Relaxed structures: Ni2Au3CuSn6

The Ni and Cu atoms of Ni2Au3CuSn6 were arranged in different patterns on the sites that they share. All patterns used one cell of 24 atoms with 6 of these sites, and the atoms and the lattice relaxed.

Ni2Au3CuSn6 (P-31m), P-31m order with 67% unlike pairs, relaxed in r2SCAN (VASP):
{"group": "P-31m", "cell": {"a": 7.194, "c": 5.319}, "sites": [["Au", "1b", 0, 0, 0.5], ["Au", "2d", "1/3", "2/3", 0.5], ["Cu", "1a", 0, 0, 0], ["Ni", "2c", "1/3", "2/3", 0], ["Sn", "6k", 0, 0.339, 0.786]]}

Ni2Au3CuSn6 (P-31m), P-31m order with 67% unlike pairs, relaxed in PBEsol (VASP):
{"group": "P-31m", "cell": {"a": 7.154, "c": 5.282}, "sites": [["Au", "1b", 0, 0, 0.5], ["Au", "2d", "1/3", "2/3", 0.5], ["Cu", "1a", 0, 0, 0], ["Ni", "2c", "1/3", "2/3", 0], ["Sn", "6k", 0, 0.3387, 0.7841]]}

Ni2Au3CuSn6 (P-31c), relaxed in PBEsol (VASP):
{"group": "P-31c", "cell": {"a": 7.15, "c": 10.578}, "sites": [["Au", "2b", 0, 0, 0], ["Au", "4f", "1/3", "2/3", 0.0035], ["Cu", "2c", "1/3", "2/3", 0.25], ["Ni", "2a", 0, 0, 0.25], ["Ni", "2d", "1/3", "2/3", 0.75], ["Sn", "12i", 0.0079, 0.3346, 0.6418]]}

Ni2Au3CuSn6 (P-31m), P-31m order with 33% unlike pairs, relaxed in r2SCAN (VASP):
{"group": "P-31m", "cell": {"a": 7.185, "c": 10.669}, "sites": [["Au", "2e", 0, 0, 0.2456], ["Au", "4h", "1/3", "2/3", 0.2492], ["Cu", "2d", "1/3", "2/3", 0.5], ["Ni", "1a", 0, 0, 0], ["Ni", "1b", 0, 0, 0.5], ["Ni", "2c", "1/3", "2/3", 0], ["Sn", "6k", 0, 0.3265, 0.389], ["Sn", "6k", 0, 0.3343, 0.8967]]}

Ni2Au3CuSn6 (P-31m), P-31m order with 33% unlike pairs, relaxed in PBEsol (VASP):
{"group": "P-31m", "cell": {"a": 7.146, "c": 10.59}, "sites": [["Au", "2e", 0, 0, 0.2456], ["Au", "4h", "1/3", "2/3", 0.2493], ["Cu", "2d", "1/3", "2/3", 0.5], ["Ni", "1a", 0, 0, 0], ["Ni", "1b", 0, 0, 0.5], ["Ni", "2c", "1/3", "2/3", 0], ["Sn", "6k", 0, 0.3267, 0.3882], ["Sn", "6k", 0, 0.3344, 0.8954]]}
